Relaxed structures: Zn5S4Se

In Zn5S4Se, every Zn atom was replaced by Mg, Cu, Cd or Hg. Each began in the structure of Zn5S4Se, and the atoms and the lattice relaxed within its symmetry.

Cu5S4Se (R3m), relaxed in PBE (VASP):
{"group": "R3m", "cell": {"a": 3.696, "c": 46.51}, "sites": [["Cu", "3a", 0, 0, 0.1291], ["Cu", "3a", 0, 0, 0.2679], ["Cu", "3a", 0, 0, 0.5371], ["Cu", "3a", 0, 0, 0.7314], ["Cu", "3a", 0, 0, 0.9991], ["S", "3a", 0, 0, 0.0814], ["S", "3a", 0, 0, 0.2191], ["S", "3a", 0, 0, 0.6824], ["S", "3a", 0, 0, 0.9506], ["Se", "3a", 0, 0, 0.4852]]}
